Computed properties of Sr2Ni4SiGe (P21/m)

This crystal was modelled from SrNi2Ge (Pmmn) by making a 2 + 2 superlattice of Ge and Ga (100) planes (on the ordered crystal's own axes), then replacing Ga by Si.

The geometry is from r2SCAN (VASP, 500 eV cutoff) under symmetry constraints. Values from the machine-learned potential PET-OMat-S follow a separate relaxation.

Computing times, on virtual CPUs of a shared Intel Xeon server
Method | k-points | One run
r2SCAN (VASP) | 6×5×4 | 5.4 min on 16 CPUs
PET-OMat-S | n/a | under 1 s on 1 CPU
One run is the wall time to compute the 16-atom cell from scratch, at fixed geometry with those k-points, plus any analysis of its bands, orbitals and charges, which differs between methods.

The properties listed below are for a state with no moment on Ni. The density of states is a broadened average over interpolated bands, and can be 20% or more from the value at the Fermi level itself.

Monoclinic, P21/m (No. 11), with a = 5.672 Å, b = 6.513 Å, c = 8.102 Å, β = 90.0°
Ni 4f (0.399, 0.063, 0.621), 4f (0.399, 0.065, 0.129)
Si 2e (0.406, 1/4, 0.376)
Ge 2e (0.613, 3/4, 0.125)
Sr 2e (0.120, 3/4, 0.375), 2e (0.882, 1/4, 0.126)

Property | r2SCAN | PET-OMat-S
Formation energy (eV/atom) | −0.476 | −0.450
Volume per atom (Å³) | 18.71 | 18.95
Bulk modulus (GPa) | n/a | 64
Density of states within 0.4 eV of E_F (states/eV per atom) | 0.46 | n/a

It has no band gap in r2SCAN.

At 0 K, PET-OMat-S finds no imaginary vibration in a supercell of 64 atoms.